Relaxed structures: Zr4CoGa

Films of Zr4CoGa with (101) faces were cut to different thicknesses. Each has the bulk's composition, and bare surfaces. The in-plane lattice was held at the bulk's, and all atoms relaxed.

The (101) surface of Zr4CoGa (P4/mcc), 4.1 Å film, relaxed in r2SCAN:
12
Lattice="6.5446 0 0 0 8.5182 0 0 0 15.8863" pbc="T T F"
Zr 5.441 3.833 6.603
Ga 3.219 1.609 6.731
Zr 2.333 7.407 6.783
Co 0.022 6.196 7.236
Zr 5.503 0.021 7.316
Zr 2.119 4.234 7.294
Zr 1.042 1.602 8.57
Zr 4.425 5.908 8.592
Co 6.523 3.946 8.65
Zr 4.212 2.735 9.104
Ga 3.326 0.014 9.155
Zr 1.103 6.308 9.283

The (101) surface of Zr4CoGa (P4/mcc), 4.1 Å film, relaxed in PBEsol:
12
Lattice="6.4907 0 0 0 8.4126 0 0 0 15.8863" pbc="T T F"
Zr 5.426 3.659 6.647
Ga 3.206 1.61 6.725
Zr 2.323 7.329 6.78
Co 0.038 6.077 7.183
Zr 5.474 0.01 7.342
Zr 2.106 4.194 7.329
Zr 1.017 1.593 8.545
Zr 4.385 5.822 8.557
Co 6.452 3.939 8.703
Zr 4.168 2.687 9.107
Zr 1.065 6.357 9.239
Ga 3.285 8.406 9.161

The (101) surface of Zr4CoGa (P4/mcc), 6.2 Å film, relaxed in r2SCAN:
18
Lattice="6.5446 0 0 0 8.5182 0 0 0 17.9509" pbc="T T F"
Ga 3.236 1.649 6.595
Zr 2.161 7.542 6.606
Zr 5.548 3.934 6.74
Co 0.229 6.023 7.09
Zr 5.41 8.246 7.265
Zr 2.172 4.34 7.404
Zr 0.927 1.624 8.568
Zr 4.342 5.856 8.894
Co 0.122 4.209 8.975
Ga 3.198 8.468 8.975
Zr 4.342 2.562 9.057
Zr 0.927 6.794 9.383
Zr 2.172 4.078 10.547
Zr 5.41 0.172 10.686
Co 0.229 2.395 10.861
Zr 5.548 4.484 11.211
Zr 2.161 0.876 11.345
Ga 3.236 6.769 11.356

The (101) surface of Zr4CoGa (P4/mcc), 6.2 Å film, relaxed in PBEsol:
18
Lattice="6.4907 0 0 0 8.4126 0 0 0 17.9509" pbc="T T F"
Ga 3.193 1.641 6.629
Zr 2.175 7.419 6.639
Zr 5.492 3.812 6.762
Co 0.19 5.935 7.118
Zr 5.382 8.173 7.293
Zr 2.162 4.288 7.43
Zr 0.925 1.595 8.561
Zr 4.316 5.789 8.855
Co 0.099 4.157 8.975
Ga 3.181 8.363 8.975
Zr 4.316 2.525 9.095
Zr 0.925 6.719 9.389
Zr 2.162 4.026 10.521
Zr 5.382 0.141 10.657
Co 0.19 2.379 10.833
Zr 5.492 4.502 11.188
Zr 2.175 0.895 11.312
Ga 3.193 6.673 11.322
